Relaxed structures: Pb5SeTe4

One point defect at a time was put into Pb5SeTe4: Te vacancy (site 1 of 2); Pb-on-Te antisite (site 1 of 2); Pb-on-Te antisite (site 2 of 2). The perfect cell has 30 atoms. Its lattice was held, and the atoms relaxed.

A neutral Te vacancy (site 1 of 2) in Pb5SeTe4 (I4/mmm), 30-atom cell, spin-polarized, relaxed in PBEsol:
29
Lattice="4.5147 4.5147 0 4.5147 -9.0295 0 2.2574 2.2574 -15.9289" pbc="T T T"
Pb 4.515 0 -12.898
Pb 9.027 0.002 -12.874
Te 6.772 2.257 -12.87
Pb 4.517 4.513 -12.874
Te 6.77 -2.255 -12.731
Te 2.26 2.255 -12.731
Te 4.511 -4.511 -9.601
Pb 6.772 2.257 -9.593
Te 4.519 4.511 -9.601
Pb 6.767 -6.767 -9.521
Pb 6.777 -2.262 -9.521
Te 4.515 0 -9.522
Pb 4.516 -4.516 -6.375
Pb 9.028 -4.514 -6.375
Te 6.768 -2.254 -6.29
Pb 4.515 0 -6.324
Te 2.261 2.254 -6.29
Te 6.772 2.257 -6.294
Te 4.566 -4.566 -3.16
Te 8.978 -4.463 -3.16
Pb 2.257 -2.257 -3.044
Pb 6.642 -2.127 -3.028
Pb 2.387 2.127 -3.028
Pb 4.515 0 -0.235
Pb 4.513 -4.513 -0.001
Se 2.257 -2.257 -0.015
Se 6.757 -2.242 -0.004
Pb 0.001 -0.001 -0.001
Se 2.272 2.242 -0.004

A neutral Pb-on-Te antisite (site 1 of 2) in Pb5SeTe4 (I4/mmm), 30-atom cell, relaxed in PBEsol:
30
Lattice="4.5147 4.5147 0 4.5147 -9.0295 0 2.2574 2.2574 -15.9289" pbc="T T T"
Se 9.015 -4.5 -15.91
Pb 6.807 -2.293 -15.901
Pb 11.252 -2.222 -15.901
Se 4.515 0 -15.866
Se 9.044 -0.015 -15.91
Pb 9.024 0.005 -12.855
Pb 4.52 4.509 -12.855
Pb 4.515 0 -12.848
Te 6.772 2.257 -12.827
Te 6.768 -6.768 -12.748
Te 6.777 -2.262 -12.748
Te 4.515 0 -9.694
Te 4.514 -4.514 -9.604
Te 4.516 4.514 -9.604
Pb 6.76 -6.76 -9.515
Pb 6.784 -2.27 -9.515
Pb 6.772 2.257 -9.528
Pb 4.515 0 -6.556
Pb 4.511 -4.511 -6.382
Pb 4.519 4.511 -6.382
Te 6.771 -2.257 -6.319
Te 2.258 2.257 -6.319
Te 6.772 2.257 -6.287
Pb 4.515 0 -3.414
Te 4.496 -4.496 -3.169
Te 4.534 4.496 -3.169
Pb 6.76 -2.245 -3.018
Pb 2.27 2.245 -3.018
Pb 2.257 -2.257 -2.813
Pb 4.515 0 -0.112

A neutral Pb-on-Te antisite (site 2 of 2) in Pb5SeTe4 (I4/mmm), 30-atom cell, relaxed in PBEsol:
30
Lattice="4.5147 4.5147 0 4.5147 -9.0295 0 2.2574 2.2574 -15.9289" pbc="T T T"
Pb 2.257 2.257 -15.916
Se 4.515 4.515 -15.858
Pb 4.503 0.012 -12.89
Pb 9.041 -0.012 -12.89
Pb 4.515 4.515 -12.9
Te 6.766 -2.251 -12.762
Te 6.778 2.251 -12.762
Te 2.257 2.257 -12.695
Te 4.515 4.515 -9.679
Te 4.521 -4.521 -9.638
Pb 6.758 -2.243 -9.563
Te 4.508 0.007 -9.638
Pb 6.786 2.244 -9.563
Pb 2.257 2.257 -9.346
Pb 4.515 4.515 -6.613
Pb 4.522 -4.522 -6.429
Pb 4.507 0.008 -6.429
Te 6.79 -2.276 -6.337
Te 6.754 2.276 -6.337
Pb 2.257 2.257 -6.073
Te 4.515 -4.515 -3.187
Te 4.514 0 -3.187
Te 4.515 4.515 -3.232
Pb 2.251 -2.251 -3.066
Pb 6.778 -2.263 -3.066
Pb 2.257 2.257 -2.891
Pb 4.487 -4.487 -0.013
Se 2.263 -2.263 -0.017
Se 6.767 -2.252 -0.017
Pb 4.542 -0.027 -0.013
